Relaxed structures: Mg2LaSi2

One point defect at a time was put into Mg2LaSi2: Si-on-Mg antisite; Si vacancy; Si interstitial. The perfect cell has 40 atoms. Its lattice was held, and the atoms relaxed.

A neutral Si-on-Mg antisite in Mg2LaSi2 (P4/mmm), 40-atom cell, relaxed in r2SCAN:
{"group": "Fmmm", "cell": {"a": 11.642, "b": 17.276, "c": 17.276}, "sites": [["La", "16j", 0.25, 0.25, 0.125], ["La", "16n", 0.2465, 0, 0.3767], ["Mg", "4a", 0, 0, 0], ["Mg", "8c", 0, 0.25, 0.25], ["Mg", "8h", 0, 0.2498, 0], ["Mg", "8i", 0, 0, 0.2448], ["Mg", "16m", 0, 0.1231, 0.3761], ["Mg", "16m", 0, 0.1253, 0.1245], ["Si", "4b", 0, 0, 0.5], ["Si", "16o", 0.1482, 0.1254, 0.5], ["Si", "16o", 0.1521, 0.1246, 0], ["Si", "32p", 0.1503, 0.124, 0.2504]]}

A neutral Si-on-Mg antisite in Mg2LaSi2 (P4/mmm), 40-atom cell, relaxed in PBEsol:
{"group": "Fmmm", "cell": {"a": 11.569, "b": 17.089, "c": 17.089}, "sites": [["La", "16j", 0.25, 0.25, 0.1249], ["La", "16n", 0.2467, 0, 0.3765], ["Mg", "4a", 0, 0, 0], ["Mg", "8c", 0, 0.25, 0.25], ["Mg", "8h", 0, 0.2497, 0.5], ["Mg", "8i", 0, 0, 0.2447], ["Mg", "16m", 0, 0.1226, 0.3756], ["Mg", "16m", 0, 0.1255, 0.1243], ["Si", "4b", 0, 0, 0.5], ["Si", "16o", 0.1475, 0.1243, 0.5], ["Si", "16o", 0.152, 0.1247, 0], ["Si", "32p", 0.1501, 0.1242, 0.2501]]}

A neutral Si vacancy in Mg2LaSi2 (P4/mmm), 40-atom cell, relaxed in r2SCAN:
{"group": "I4mm", "cell": {"a": 12.216, "c": 11.642}, "sites": [["La", "8d", 0, 0.2491, 0.7507], ["La", "8d", 0, 0.2529, 0.2455], ["Mg", "8c", 0.1234, 0.1234, 0.0037], ["Mg", "8c", 0.126, 0.126, 0.5008], ["Mg", "16e", 0.1248, 0.3745, 0.999], ["Si", "2a", 0, 0, 0.173], ["Si", "2a", 0, 0, 0.6445], ["Si", "2a", 0, 0, 0.8466], ["Si", "4b", 0, 0.5, 0.1499], ["Si", "4b", 0, 0.5, 0.3491], ["Si", "8c", 0.2489, 0.2489, 0.3486], ["Si", "8c", 0.2496, 0.2496, 0.6496]]}

A neutral Si vacancy in Mg2LaSi2 (P4/mmm), 40-atom cell, relaxed in PBEsol:
{"group": "I4mm", "cell": {"a": 12.083, "c": 11.569}, "sites": [["La", "8d", 0, 0.2487, 0.7504], ["La", "8d", 0, 0.254, 0.2459], ["Mg", "8c", 0.1232, 0.1232, 0.005], ["Mg", "8c", 0.125, 0.125, 0.4984], ["Mg", "16e", 0.1251, 0.3745, 0.9989], ["Si", "2a", 0, 0, 0.1783], ["Si", "2a", 0, 0, 0.6458], ["Si", "2a", 0, 0, 0.8481], ["Si", "4b", 0, 0.5, 0.1494], ["Si", "4b", 0, 0.5, 0.3492], ["Si", "8c", 0.2491, 0.2491, 0.6492], ["Si", "8c", 0.2495, 0.2495, 0.3487]]}

A neutral Si interstitial in Mg2LaSi2 (P4/mmm), 40-atom cell, relaxed in r2SCAN:
41
Lattice="-8.6378 0 -5.8212 0 8.6378 -5.8212 0 -8.6378 -5.8212" pbc="T T T"
Mg -6.302 0.059 -14.543
Si -6.676 -2.25 -12.913
Si -6.491 2.195 -12.787
La -4.34 0.046 -11.636
Si -6.527 -2.181 -10.558
Si -2.214 -2.072 -10.553
Si -6.423 6.566 -10.553
Si -6.427 -6.493 -10.468
Si -2.211 2.145 -10.468
Si -6.492 2.187 -10.474
Mg 0 -1.397 -9.116
Mg -2.394 -4.325 -8.825
Mg -4.335 -2.131 -8.784
Mg -6.491 0.031 -8.764
Mg -6.244 4.313 -8.825
Mg -4.302 6.507 -8.784
Mg -4.315 -6.477 -8.722
Mg -6.433 -4.314 -8.692
Mg -2.336 0.059 -8.722
Mg 0 2.019 -8.687
Mg -4.322 2.161 -8.722
Mg -2.204 4.324 -8.692
Si 0 -3.576 -8.03
Si -1.961 -2.25 -7.092
Si -2.207 -6.473 -6.969
Si -6.437 -2.104 -7.033
Si -6.431 2.165 -6.969
Si -2.147 2.195 -6.965
Si -2.2 6.533 -7.033
La -4.305 -4.292 -5.853
La -4.333 4.346 -5.853
La -4.298 0.046 -5.815
La 0 0.031 -5.802
La 0 4.449 -5.684
La 0 -4.481 -5.443
Si -2.111 -2.181 -4.737
Si -2.145 2.187 -4.653
Mg 0 -2.126 -2.909
Mg -2.147 0.031 -2.943
Mg 0 2.281 -2.842
La 0 0.087 -0.162

A neutral Si interstitial in Mg2LaSi2 (P4/mmm), 40-atom cell, relaxed in PBEsol:
41
Lattice="-8.5443 0 -5.7846 0 8.5443 -5.7846 0 -8.5443 -5.7846" pbc="T T T"
Mg -6.212 0.056 -14.438
Si -6.606 -2.226 -12.837
Si -6.42 2.173 -12.71
La -4.293 0.044 -11.558
Si -6.454 -2.154 -10.491
Si -2.184 -2.052 -10.466
Si -6.36 6.493 -10.466
Si -6.363 -6.425 -10.403
Si -2.182 2.119 -10.403
Si -6.418 2.156 -10.408
Mg 0 -1.341 -9.032
Mg -2.397 -4.28 -8.779
Mg -6.147 4.264 -8.779
Mg -4.27 -6.411 -8.667
Mg -4.297 -2.105 -8.718
Mg -6.422 0.028 -8.707
Mg -2.332 0.056 -8.654
Mg -4.274 2.133 -8.667
Mg -4.248 6.44 -8.718
Mg -6.374 -4.266 -8.644
Mg 0 1.999 -8.644
Mg -2.171 4.278 -8.644
Si 0 -3.571 -8.039
Si -1.938 -2.226 -7.053
Si -6.376 -2.083 -6.978
Si -2.168 6.461 -6.978
Si -2.175 -6.389 -6.932
Si -6.369 2.155 -6.932
Si -2.124 2.173 -6.925
La -4.261 -4.244 -5.819
La -4.251 0.044 -5.773
La 0 0.035 -5.766
La -4.284 4.301 -5.819
La 0 4.4 -5.628
La 0 -4.42 -5.435
Si -2.09 -2.154 -4.706
Si -2.127 2.156 -4.624
Mg 0 -2.108 -2.889
Mg -2.122 0.028 -2.923
Mg 0 2.242 -2.838
La 0 0.084 -0.161
